Relaxed structures: GaAlP2

A uniaxial stress strained GaAlP2 along [100]. Positive strain is tensile. Indices refer to the conventional cell of the ordered crystal (P-4m2). On the cubic axes of the simpler crystal in which Al and Ga aren't told apart, [100] is of the type <110>. The atoms and the rest of the lattice relaxed, so that the only stress is the imposed one.

GaAlP2 (P-4m2), relaxed in PBEsol+D3(BJ) (GPAW):
{"group": "P-4m2", "cell": {"a": 3.847, "c": 5.43}, "sites": [["Al", "1c", 0.5, 0.5, 0.5], ["Ga", "1a", 0, 0, 0], ["P", "2g", 0, 0.5, 0.7481]]}

GaAlP2 (P-4m2), -1.5% uniaxial strain along [100], relaxed in PBEsol (VASP):
{"group": "Pmm2", "cell": {"a": 3.8, "b": 3.86, "c": 5.489}, "sites": [["Al", "1d", 0.5, 0.5, 0.4988], ["Ga", "1a", 0, 0, 0.9989], ["P", "1b", 0, 0.5, 0.7518], ["P", "1c", 0.5, 0, 0.2505]]}

GaAlP2 (P-4m2), -1.5% uniaxial strain along [100], relaxed in PBEsol+D3(BJ) (GPAW):
{"group": "Pmm2", "cell": {"a": 3.789, "b": 3.849, "c": 5.471}, "sites": [["Al", "1d", 0.5, 0.5, 0.4987], ["Ga", "1a", 0, 0, 0.9987], ["P", "1b", 0, 0.5, 0.7495], ["P", "1c", 0.5, 0, 0.253]]}

GaAlP2 (P-4m2), +1.5% uniaxial strain along [100], relaxed in PBEsol (VASP):
{"group": "Pmm2", "cell": {"a": 3.857, "b": 3.916, "c": 5.412}, "sites": [["Al", "1d", 0.5, 0.5, 0.4988], ["Ga", "1a", 0, 0, 0.9989], ["P", "1b", 0, 0.5, 0.7513], ["P", "1c", 0.5, 0, 0.2509]]}

GaAlP2 (P-4m2), +1.5% uniaxial strain along [100], relaxed in PBEsol+D3(BJ) (GPAW):
{"group": "Pmm2", "cell": {"a": 3.846, "b": 3.905, "c": 5.388}, "sites": [["Al", "1d", 0.5, 0.5, 0.4987], ["Ga", "1a", 0, 0, 0.9988], ["P", "1b", 0, 0.5, 0.7491], ["P", "1c", 0.5, 0, 0.2534]]}

GaAlP2 (P-4m2), +3% uniaxial strain along [100], relaxed in PBEsol (VASP):
{"group": "Pmm2", "cell": {"a": 3.856, "b": 3.974, "c": 5.372}, "sites": [["Al", "1d", 0.5, 0.5, 0.4977], ["Ga", "1a", 0, 0, 0.9979], ["P", "1b", 0, 0.5, 0.7522], ["P", "1c", 0.5, 0, 0.2522]]}

GaAlP2 (P-4m2), +3% uniaxial strain along [100], relaxed in PBEsol+D3(BJ) (GPAW):
{"group": "Pmm2", "cell": {"a": 3.845, "b": 3.962, "c": 5.344}, "sites": [["Al", "1d", 0.5, 0.5, 0.4975], ["Ga", "1a", 0, 0, 0.9976], ["P", "1b", 0, 0.5, 0.7501], ["P", "1c", 0.5, 0, 0.2548]]}

GaAlP2 (P-4m2), +3% uniaxial strain along [100], other dimensions held, relaxed in PBEsol (VASP):
{"group": "Pmm2", "cell": {"a": 3.858, "b": 3.974, "c": 5.452}, "sites": [["Al", "1d", 0.5, 0.5, 0.4979], ["Ga", "1a", 0, 0, 0.9981], ["P", "1b", 0, 0.5, 0.7521], ["P", "1c", 0.5, 0, 0.2519]]}

GaAlP2 (P-4m2), +3% uniaxial strain along [100], other dimensions held, relaxed in PBEsol+D3(BJ) (GPAW):
{"group": "Pmm2", "cell": {"a": 3.847, "b": 3.962, "c": 5.43}, "sites": [["Al", "1d", 0.5, 0.5, 0.4977], ["Ga", "1a", 0, 0, 0.9978], ["P", "1b", 0, 0.5, 0.7502], ["P", "1c", 0.5, 0, 0.2543]]}
